Relaxed structures: KHg2

In KHg2, one K atom in 8 was replaced by Na, Sr or La. All runs used one cell of 24 atoms, in which the atoms and the lattice relaxed.

Na substituting for K in KHg2 (Imma), 1 in 8, relaxed in r2SCAN:
{"group": "Fmm2", "cell": {"a": 10.392, "b": 15.791, "c": 17.982}, "sites": [["Hg", "8c", 0, 0.0973, 0.0436], ["Hg", "8c", 0, 0.0976, 0.5422], ["Hg", "8c", 0, 0.1431, 0.7096], ["Hg", "8c", 0, 0.1565, 0.2069], ["Hg", "16e", 0.2456, 0.0961, 0.9549], ["Hg", "16e", 0.2493, 0.1505, 0.794], ["K", "4a", 0, 0, 0.3501], ["K", "8b", 0.25, 0.25, 0.1007], ["K", "8c", 0, 0.2484, 0.8985], ["K", "8d", 0.2493, 0, 0.1498], ["Na", "4a", 0, 0, 0.8517]]}

Na substituting for K in KHg2 (Imma), 1 in 8, relaxed in PBEsol:
{"group": "Fmm2", "cell": {"a": 10.212, "b": 15.935, "c": 17.362}, "sites": [["Hg", "8c", 0, 0.0942, 0.0445], ["Hg", "8c", 0, 0.0949, 0.542], ["Hg", "8c", 0, 0.1455, 0.7091], ["Hg", "8c", 0, 0.1609, 0.2063], ["Hg", "16e", 0.2461, 0.0934, 0.9546], ["Hg", "16e", 0.2497, 0.1541, 0.7938], ["K", "4a", 0, 0, 0.3468], ["K", "8b", 0.25, 0.25, 0.0982], ["K", "8c", 0, 0.2483, 0.901], ["K", "8d", 0.2493, 0, 0.6525], ["Na", "4a", 0, 0, 0.8521]]}

Sr substituting for K in KHg2 (Imma), 1 in 8, relaxed in r2SCAN:
{"group": "Fmm2", "cell": {"a": 10.298, "b": 15.838, "c": 18.165}, "sites": [["Hg", "8c", 0, 0.0973, 0.5423], ["Hg", "8c", 0, 0.0987, 0.0449], ["Hg", "8c", 0, 0.1433, 0.7059], ["Hg", "8c", 0, 0.1604, 0.2078], ["Hg", "16e", 0.2462, 0.1515, 0.794], ["Hg", "16e", 0.2484, 0.0962, 0.9557], ["K", "4a", 0, 0, 0.3476], ["K", "8b", 0.25, 0.25, 0.0999], ["K", "8c", 0, 0.2466, 0.4008], ["K", "8d", 0.2457, 0, 0.1493], ["Sr", "4a", 0, 0, 0.852]]}

Sr substituting for K in KHg2 (Imma), 1 in 8, relaxed in PBEsol:
{"group": "Fmm2", "cell": {"a": 10.166, "b": 15.858, "c": 17.578}, "sites": [["Hg", "8c", 0, 0.0953, 0.543], ["Hg", "8c", 0, 0.0961, 0.0446], ["Hg", "8c", 0, 0.144, 0.707], ["Hg", "8c", 0, 0.1638, 0.2062], ["Hg", "16e", 0.2477, 0.1539, 0.7939], ["Hg", "16e", 0.2498, 0.0942, 0.4555], ["K", "4a", 0, 0, 0.3448], ["K", "8b", 0.25, 0.25, 0.098], ["K", "8c", 0, 0.2474, 0.4021], ["K", "8d", 0.2459, 0, 0.1509], ["Sr", "4a", 0, 0, 0.8538]]}

La substituting for K in KHg2 (Imma), 1 in 8, relaxed in r2SCAN:
{"group": "Fmm2", "cell": {"a": 10.54, "b": 15.96, "c": 17.322}, "sites": [["Hg", "8c", 0, 0.0984, 0.0396], ["Hg", "8c", 0, 0.0997, 0.5446], ["Hg", "8c", 0, 0.1307, 0.7144], ["Hg", "8c", 0, 0.167, 0.2024], ["Hg", "16e", 0.245, 0.0941, 0.4564], ["Hg", "16e", 0.25, 0.1529, 0.292], ["K", "4a", 0, 0, 0.3446], ["K", "8b", 0.25, 0.25, 0.0995], ["K", "8c", 0, 0.246, 0.3982], ["K", "8d", 0.2436, 0, 0.1477], ["La", "4a", 0, 0, 0.8693]]}

La substituting for K in KHg2 (Imma), 1 in 8, relaxed in PBEsol:
{"group": "Fmm2", "cell": {"a": 10.299, "b": 15.886, "c": 17.04}, "sites": [["Hg", "8c", 0, 0.0963, 0.0416], ["Hg", "8c", 0, 0.0965, 0.5432], ["Hg", "8c", 0, 0.1342, 0.7119], ["Hg", "8c", 0, 0.1682, 0.2039], ["Hg", "16e", 0.2467, 0.0929, 0.4556], ["Hg", "16e", 0.2484, 0.1547, 0.7926], ["K", "4a", 0, 0, 0.3424], ["K", "8b", 0.25, 0.25, 0.0983], ["K", "8c", 0, 0.2467, 0.4005], ["K", "8d", 0.2441, 0, 0.1499], ["La", "4a", 0, 0, 0.8666]]}
